Orthorhombic FeCoNi2B4 from first principles

This crystal was built from FeNiB2 (Amm2; itself made from NiB by substitution) by making a 1 + 1 superlattice of Fe and Co (001) planes (on the ordered crystal's own axes).

The geometry is from LDA (VASP, 520 eV cutoff) under symmetry constraints. Single-point runs followed with SCAN (VASP) and PBE (Quantum ESPRESSO). Values from the machine-learned potential SevenNet-l3i5 follow a separate relaxation.

Computing times, on virtual CPUs of a shared server
Method | k-points | One run
LDA (VASP) | 14×13×6 | not given
PBE (Quantum ESPRESSO) | 14×13×6 | 4 min on 12 CPUs
SCAN (VASP) | 14×13×6 | not given
SevenNet-l3i5 | n/a | 1.4 s on 1 CPU
One run is the wall time to compute the 8-atom cell from scratch, at fixed geometry with those k-points, plus any analysis of its bands, orbitals and charges, which differs between methods.

The density of states is a broadened average over interpolated bands, and can be 20% or more from the value at the Fermi level itself. Bulk FeCoNi2B4 (1 + 1 superlattice) was computed with parallel spins. At its relaxed geometry under LDA, one antiparallel start ends about 20 meV per magnetic atom higher, and no other order was tried.

data_FeCoNi2B4
_symmetry_space_group_name_H-M 'Pmm2'
_symmetry_Int_Tables_number 25
_cell_length_a 2.83
_cell_length_b 2.977
_cell_length_c 7.176
_cell_angle_alpha 90
_cell_angle_beta 90
_cell_angle_gamma 90
loop_
_atom_site_label
_atom_site_fract_x
_atom_site_fract_y
_atom_site_fract_z
B1 0 0.5 0.5728
B2 0.5 0.5 0.0723
B3 0.5 0 0.9297
B4 0 0 0.4292
Co1 0.5 0 0.642
Fe1 0 0 0.1414
Ni1 0 0.5 0.8546
Ni2 0.5 0.5 0.358

At 0 K, SevenNet-l3i5 finds no imaginary vibration in a supercell of 32 atoms.

Property | Method and value
Formation energy (eV/atom) | LDA gives −0.415, SevenNet-l3i5 gives −0.303
Spin moment per atom (μB) | LDA gives 0.09, SCAN gives 0.24, PBE gives 0.14
Volume per atom (Å³) | LDA gives 7.56, SevenNet-l3i5 gives 8.10
Bulk modulus (GPa) | SevenNet-l3i5 gives 266
Density of states within 0.4 eV of E_F (states/eV per atom) | LDA gives 0.50, SCAN gives 0.30, PBE gives 0.45

It has no band gap in LDA, and the states at the Fermi level are mainly Fe d, Co d and Ni d.